SrSeS (Cmme)

SrSeS was built from BaO2 (I4/mmm) by replacing Ba by Sr, then replacing O by S, then making a 2 + 2 superlattice of S and Se (110) planes.

r2SCAN: meta-GGA DFT (VASP), gave the structure
HSE06@PBE: hybrid DFT (GPAW), at the r2SCAN geometry
PBEsol: plane-wave DFT (GPAW), relaxed for itself
MACE-MPA-0: machine-learned potential, relaxed for itself

Computing times, on virtual CPUs of a shared Intel Xeon server
Method | k-points | One run
r2SCAN (VASP) | 5×5×2 | not given
PBEsol (GPAW) | 5×5×2 | 2.3 min on 2 CPUs
HSE06@PBE (GPAW) | 3×3×1 | 81 s on 2 CPUs
MACE-MPA-0 | n/a | under 1 s on 1 CPU
One run is the wall time to compute the 12-atom cell from scratch, at fixed geometry with those k-points, plus any analysis of its bands, orbitals and charges, which differs between methods.

A machine-learned potential finds that this structure, once disturbed, distorts and gains at least 17 meV per atom. The formation energy's elemental references include the S8 molecule.

Property | r2SCAN | HSE06@PBE | PBEsol | MACE-MPA-0
Band gap (eV) | 1.25 | 1.85 | 0.81 | n/a
Formation energy (eV/atom) | −1.488 | n/a | −1.286 | −1.273
Volume per atom (Å³) | 29.03 | n/a | 27.12 | 29.09
Harmonic-mean electron mass (m_e) | 0.793 | n/a | 0.726 | n/a
Harmonic-mean hole mass (m_e) | 0.84 | n/a | 0.85 | n/a

In r2SCAN the gap is indirect; the valence edge is mainly Se p and S p; the conduction edge is mainly Se p.

At 0 K, MACE-MPA-0 finds it unstable against strain.

{"space_group": "Cmme (No. 67)", "abc_angstrom": [5.828, 10.258, 11.653], "angles": [90, 90, 90], "sites": [["Se", "8m", 0, 0.1317, 0.1262], ["S", "8m", 0, 0.1459, 0.6235], ["Sr", "4g", 0, 0.75, 0.13], ["Sr", "4g", 0, 0.25, 0.3794]]}